Relaxed structures: LaAg3In2

One point defect at a time was put into LaAg3In2: In-on-Ag antisite (11-fold site); La-on-In antisite; La vacancy. The perfect cell has 36 atoms. Its lattice was held, and the atoms relaxed.

LaAg3In2 (P63/mmc), relaxed in r2SCAN:
{"group": "P6_3/mmc", "cell": {"a": 4.816, "c": 13.537}, "sites": [["Ag", "2a", 0, 0, 0], ["Ag", "4f", "1/3", "2/3", 0.1386], ["In", "4f", "1/3", "2/3", 0.5807], ["La", "2b", 0, 0, 0.25]]}

LaAg3In2 (P63/mmc), relaxed in PBEsol:
{"group": "P6_3/mmc", "cell": {"a": 4.772, "c": 13.29}, "sites": [["Ag", "2a", 0, 0, 0], ["Ag", "4f", "1/3", "2/3", 0.1385], ["In", "4f", "1/3", "2/3", 0.583], ["La", "2b", 0, 0, 0.25]]}

LaAg3In2 (P63/mmc), relaxed in r2SCAN+rVV10:
{"group": "P6_3/mmc", "cell": {"a": 4.788, "c": 13.438}, "sites": [["Ag", "2a", 0, 0, 0], ["Ag", "4f", "1/3", "2/3", 0.1382], ["In", "4f", "1/3", "2/3", 0.581], ["La", "2b", 0, 0, 0.25]]}

A neutral In-on-Ag antisite (11-fold site) in LaAg3In2 (P63/mmc), 36-atom cell, relaxed in r2SCAN:
{"group": "P31m", "cell": {"a": 8.342, "c": 13.537}, "sites": [["Ag", "1a", 0, 0, 0.375], ["Ag", "2b", "1/3", "2/3", 0.1417], ["Ag", "2b", "1/3", "2/3", 0.3636], ["Ag", "3c", 0, 0.3328, 0.6362], ["Ag", "3c", 0, 0.3339, 0.8637], ["Ag", "3c", 0, 0.67, 0.5011], ["Ag", "3c", 0, 0.68, 0.9967], ["In", "1a", 0, 0, 0.1293], ["In", "1a", 0, 0, 0.5901], ["In", "1a", 0, 0, 0.8961], ["In", "2b", "1/3", "2/3", 0.5814], ["In", "2b", "1/3", "2/3", 0.9189], ["In", "3c", 0, 0.3363, 0.417], ["In", "3c", 0, 0.3473, 0.0836], ["La", "3c", 0, 0.6633, 0.7482], ["La", "3c", 0, 0.668, 0.2528]]}

A neutral In-on-Ag antisite (11-fold site) in LaAg3In2 (P63/mmc), 36-atom cell, relaxed in PBEsol:
{"group": "P31m", "cell": {"a": 8.266, "c": 13.29}, "sites": [["Ag", "1a", 0, 0, 0.3716], ["Ag", "2b", "1/3", "2/3", 0.1418], ["Ag", "2b", "1/3", "2/3", 0.3636], ["Ag", "3c", 0, 0.3326, 0.6373], ["Ag", "3c", 0, 0.3338, 0.8633], ["Ag", "3c", 0, 0.6692, 0.5011], ["Ag", "3c", 0, 0.6795, 0.9972], ["In", "1a", 0, 0, 0.1313], ["In", "1a", 0, 0, 0.5899], ["In", "1a", 0, 0, 0.8944], ["In", "2b", "1/3", "2/3", 0.5834], ["In", "2b", "1/3", "2/3", 0.9168], ["In", "3c", 0, 0.3354, 0.4157], ["In", "3c", 0, 0.347, 0.0848], ["La", "3c", 0, 0.6632, 0.7484], ["La", "3c", 0, 0.6671, 0.2528]]}

A neutral La-on-In antisite in LaAg3In2 (P63/mmc), 36-atom cell, relaxed in r2SCAN:
{"group": "P31m", "cell": {"a": 8.342, "c": 13.537}, "sites": [["Ag", "1a", 0, 0, 0.1296], ["Ag", "1a", 0, 0, 0.3605], ["Ag", "2b", "1/3", "2/3", 0.136], ["Ag", "2b", "1/3", "2/3", 0.3602], ["Ag", "3c", 0, 0.33, 0.8652], ["Ag", "3c", 0, 0.3464, 0.6371], ["Ag", "3c", 0, 0.6516, 0.4979], ["Ag", "3c", 0, 0.6744, 0.0013], ["In", "1a", 0, 0, 0.9061], ["In", "2b", "1/3", "2/3", 0.5805], ["In", "2b", "1/3", "2/3", 0.9176], ["In", "3c", 0, 0.329, 0.4169], ["In", "3c", 0, 0.3359, 0.083], ["La", "1a", 0, 0, 0.5951], ["La", "3c", 0, 0.6558, 0.7546], ["La", "3c", 0, 0.6689, 0.2509]]}

A neutral La-on-In antisite in LaAg3In2 (P63/mmc), 36-atom cell, relaxed in PBEsol:
{"group": "P31m", "cell": {"a": 8.266, "c": 13.29}, "sites": [["Ag", "1a", 0, 0, 0.1274], ["Ag", "1a", 0, 0, 0.3786], ["Ag", "2b", "1/3", "2/3", 0.1362], ["Ag", "2b", "1/3", "2/3", 0.3565], ["Ag", "3c", 0, 0.3295, 0.8619], ["Ag", "3c", 0, 0.3492, 0.6337], ["Ag", "3c", 0, 0.6648, 0.4997], ["Ag", "3c", 0, 0.6731, 0.0004], ["In", "1a", 0, 0, 0.905], ["In", "2b", "1/3", "2/3", 0.5773], ["In", "2b", "1/3", "2/3", 0.9154], ["In", "3c", 0, 0.3351, 0.4148], ["In", "3c", 0, 0.3372, 0.0841], ["La", "1a", 0, 0, 0.6215], ["La", "3c", 0, 0.6556, 0.7522], ["La", "3c", 0, 0.6743, 0.2519]]}

A neutral La vacancy in LaAg3In2 (P63/mmc), 36-atom cell, relaxed in r2SCAN:
{"group": "P-62m", "cell": {"a": 8.342, "c": 13.537}, "sites": [["Ag", "2e", 0, 0, 0.2354], ["Ag", "4h", "1/3", "2/3", 0.2538], ["Ag", "6i", 0, 0.3034, 0.1055], ["Ag", "6i", 0, 0.6632, 0.3857], ["In", "6i", 0, 0.328, 0.3286], ["In", "6i", 0, 0.6513, 0.1665], ["La", "1b", 0, 0, 0.5], ["La", "2c", "1/3", "2/3", 0], ["La", "2d", "1/3", "2/3", 0.5]]}

A neutral La vacancy in LaAg3In2 (P63/mmc), 36-atom cell, relaxed in PBEsol:
{"group": "P-62m", "cell": {"a": 8.266, "c": 13.29}, "sites": [["Ag", "2e", 0, 0, 0.2366], ["Ag", "4h", "1/3", "2/3", 0.2529], ["Ag", "6i", 0, 0.308, 0.1071], ["Ag", "6i", 0, 0.6637, 0.3856], ["In", "6i", 0, 0.3288, 0.3314], ["In", "6i", 0, 0.6533, 0.1638], ["La", "1b", 0, 0, 0.5], ["La", "2c", "1/3", "2/3", 0], ["La", "2d", "1/3", "2/3", 0.5]]}

A neutral La vacancy in LaAg3In2 (P63/mmc), 36-atom cell, relaxed in r2SCAN+rVV10:
{"group": "P-62m", "cell": {"a": 8.294, "c": 13.438}, "sites": [["Ag", "2e", 0, 0, 0.2353], ["Ag", "4h", "1/3", "2/3", 0.2537], ["Ag", "6i", 0, 0.3018, 0.1056], ["Ag", "6i", 0, 0.6631, 0.3854], ["In", "6i", 0, 0.3279, 0.3286], ["In", "6i", 0, 0.6505, 0.1662], ["La", "1b", 0, 0, 0.5], ["La", "2c", "1/3", "2/3", 0], ["La", "2d", "1/3", "2/3", 0.5]]}
